Tetragonal PbCaW2S6 from first principles

PbCaW2S6 was derived from SrCaMo2O6 (P4/mmm; itself made from SrMoO3 by substitution) by replacing Mo by W, then replacing O by S, then replacing Sr by Pb.

The geometry is from PBEsol (VASP, 450 eV cutoff) under symmetry constraints. Values from the machine-learned potential SevenNet-l3i5 follow a separate relaxation.

Computing times, on virtual CPUs of a shared server
Method | k-points | One run
PBEsol (VASP) | 7×7×3 | not given
MS2 (GPAW) | 7×7×3 | 3.1 min on 4 CPUs
SevenNet-l3i5 | n/a | under 1 s on 1 CPU
One run is the wall time to compute the 10-atom cell from scratch, at fixed geometry with those k-points, plus any analysis of its bands, orbitals and charges, which differs between methods.

A machine-learned potential finds that this structure, once disturbed, distorts and gains at least 207 meV per atom. The density of states is a broadened average over interpolated bands, and can be 20% or more from the value at the Fermi level itself. The orbitals' densities at the program's own Fermi level add up to more than the PBEsol density of states. Two such values in three are over 10% too low, and some by half. The formation energy's elemental references include the S8 molecule.

The crystal is tetragonal (P4/mmm). Its primitive cell in extended XYZ format, in Å:
10
Lattice="4.6806 0 0 0 4.6806 0 0 0 9.422" pbc="T T T"
S 0 0 0
S 2.34 0 7.116
S 0 2.34 7.116
S 0 0 4.711
S 2.34 0 2.306
S 0 2.34 2.306
Ca 2.34 2.34 4.711
Pb 2.34 2.34 0
W 0 0 6.934
W 0 0 2.488

Formation energy (eV/atom): PBEsol gives −0.514, SevenNet-l3i5 gives −0.419
Volume per atom (Å³): PBEsol gives 20.64, SevenNet-l3i5 gives 21.67
Density of states at E_F (states/eV per atom): PBEsol gives 0.37

It has no band gap in PBEsol, and the states at the Fermi level are mainly W d and S p.

At 0 K, SevenNet-l3i5 finds it unstable, with imaginary vibration at the zone centre (down to 120i cm⁻¹).